Cubic Co4GaSe8 from first principles

The starting structure is a calculated one from the Alexandria database (agm006092890).

r2SCAN: meta-GGA DFT (our DFT code), gave the structure
HSE06: hybrid DFT (our DFT code), at the r2SCAN geometry
PBEsol: plane-wave DFT (our DFT code), relaxed for itself
PET-OMat-S: machine-learned potential, relaxed for itself

Computing times, on virtual CPUs of a shared AMD EPYC server
Method | k-points | One run
r2SCAN (our DFT code) | 5×5×5 | 61 s on 1 CPU
r2SCAN (VASP) | 5×5×5 | not given
PBEsol (our DFT code) | 5×5×5 | 36 s on 1 CPU
r2SCAN+rVV10 (our DFT code) | 5×5×5 | 45 s on 1 CPU
HSE06 (our DFT code) | 5×5×5 | 92 s on 8 CPUs
HSEsol (our DFT code) | 5×5×5 | 1.8 min on 8 CPUs
PET-OMat-S | n/a | under 1 s on 1 CPU
PBEsol+DMFT (w2dynamics) | 6×6×6 | not given
One run is the wall time to compute the 13-atom cell from scratch, at fixed geometry with those k-points, plus any analysis of its bands, orbitals and charges, which differs between methods. DMFT's k-points and times are for primitive cells, which can have fewer atoms, and one run covers its bands and all the iterations of its loop.

The properties listed below are for a state with no moment on Co. HSE06 tends to make a metal's bands too wide and its moments too large, so a GGA is often nearer to measurement. The density of states is a broadened average over interpolated bands, and can be 20% or more from the value at the Fermi level itself.

The crystal is cubic (F-43m). Its primitive cell in extended XYZ format, in Å:
13
Lattice="0 5.0259 5.0259 5.0259 0 5.0259 5.0259 5.0259 0" pbc="T T T"
Co 3.812 6.24 3.812
Co 3.812 3.812 6.24
Co 6.24 6.24 6.24
Co 6.24 3.812 3.812
Ga 0 0 0
Se 6.42 8.658 6.42
Se 6.42 6.42 8.658
Se 8.658 8.658 8.658
Se 8.658 6.42 6.42
Se 6.149 3.903 6.149
Se 6.149 6.149 3.903
Se 3.903 3.903 3.903
Se 3.903 6.149 6.149

At 0 K, PBEsol finds no imaginary vibration at the zone centre.

Property | Method and value
Formation energy (eV/atom) | r2SCAN gives −0.391, PBEsol gives −0.365, PET-OMat-S gives −0.348
Volume per atom (Å³) | r2SCAN gives 19.53, PBEsol gives 19.07, PET-OMat-S gives 20.17
Bulk modulus (GPa) | PBEsol gives 70, PET-OMat-S gives 60
Density of states within 0.4 eV of E_F (states/eV per atom) | r2SCAN gives 0.55, HSE06 gives 0.32, PBEsol gives 0.60
Shear modulus (GPa) | PBEsol gives 15, PET-OMat-S gives 29
Debye temperature from elasticity (K) | PBEsol gives 192, PET-OMat-S gives 268

It has no band gap in r2SCAN, and the states at the Fermi level are mainly Se p and Co d. It has none in HSE06 or HSEsol either. Dynamical mean-field theory (PBEsol+DMFT in w2dynamics; U = 7.3 eV and J = 0.88 eV on Co d; a static U of 3 eV on Se p) describes the paramagnet at 600 K. Such results depend on U and J, and some true Mott insulators stay metals. The paramagnet is a Fermi liquid. It has a mass enhancement of 1.2 and no large unscreened d moment.